Relaxed structures: RhF3

In RhF3, a fraction x of the Rh atoms was replaced by Al. Every composition used one cell of 8 atoms with 2 of these sites, and the atoms and the lattice relaxed.

RhF3 (R-3c), relaxed in r2SCAN+D3(BJ)-ATM (our DFT code):
{"group": "R-3c", "cell": {"a": 4.863, "c": 13.584}, "sites": [["F", "18e", 0, 0.3321, 0.75], ["Rh", "6b", 0, 0, 0]]}

RhF3 (R-3c), relaxed in vdW-DF (SIESTA):
{"group": "R-3c", "cell": {"a": 4.98, "c": 13.897}, "sites": [["F", "18e", 0, 0.3276, 0.75], ["Rh", "6b", 0, 0, 0]]}

AlRhF6 (R-3), relaxed in r2SCAN+D3(BJ)-ATM (our DFT code):
{"group": "R-3", "cell": {"a": 4.822, "c": 13.083}, "sites": [["Al", "3b", 0, 0, 0.5], ["F", "18f", 0.0179, 0.7029, 0.5793], ["Rh", "3a", 0, 0, 0]]}

AlRhF6 (R-3), relaxed in vdW-DF (SIESTA):
{"group": "R-3", "cell": {"a": 4.928, "c": 13.445}, "sites": [["Al", "3b", 0, 0, 0.5], ["F", "18f", 0.0119, 0.6961, 0.5793], ["Rh", "3a", 0, 0, 0]]}

AlF3 (R-3c), relaxed in r2SCAN+D3(BJ)-ATM (our DFT code):
{"group": "R-3c", "cell": {"a": 4.845, "c": 12.479}, "sites": [["Al", "6b", 0, 0, 0], ["F", "18e", 0, 0.4067, 0.75]]}

AlF3 (R-3c), relaxed in vdW-DF (SIESTA):
{"group": "R-3c", "cell": {"a": 5.003, "c": 12.779}, "sites": [["Al", "6b", 0, 0, 0], ["F", "18e", 0, 0.4112, 0.25]]}
